Computed properties of RuIrNi2Al4 (R-3m)

The starting structure is that of RuCoAl2 (Fm-3m), with half of the Ru replaced by Ir and Co replaced by Ni in one ordered arrangement.

How was it computed?
We optimised the atoms and lattice with plane-wave PBE in VASP, keeping the symmetry. For comparison we relaxed it with the machine-learned potential SevenNet-0.

Computing times, on virtual CPUs of a shared server
Method | k-points | One run
PBE (VASP) | 10×10×10 | 93 s on 6 CPUs
r2SCAN (VASP) | 10×10×10 | 6.3 min on 4 CPUs
SevenNet-0 | n/a | under 1 s on 1 CPU
One run is the wall time to compute the 8-atom cell from scratch, at fixed geometry with those k-points, plus any analysis of its bands, orbitals and charges, which differs between methods.

The density of states is a broadened average over interpolated bands, and can be 20% or more from the value at the Fermi level itself. The properties listed below are for a state with no moment on Ni.

Where are the atoms?
The crystal is trigonal (R-3m). Its primitive cell in POSCAR format:
RuIrNi2Al4
1.0
-4.1847 0 0
2.0924 -3.6241 0
2.0924 1.208 6.8436
Al Ni Ru Ir
4 2 1 1
Direct
0.2481 0.624 0.8721
0.7519 0.376 0.1279
0.2516 0.1258 0.3774
0.7484 0.8742 0.6226
0.5003 0.2502 0.7505
0.4997 0.7498 0.2495
0 0.5 0.5
0 0 0

What is known of its stability?
At 0 K, SevenNet-0 finds no imaginary vibration in a supercell of 32 atoms.

What does the calculation predict?
Method | Formation energy (eV/atom) | Volume per atom (Å³) | Bulk modulus (GPa) | Density of states at E_F (states/eV per atom)
PBE | −0.726 | 12.97 | n/a | 0.55
SevenNet-0 | −0.792 | 12.94 | 205 | n/a

It has no band gap in PBE.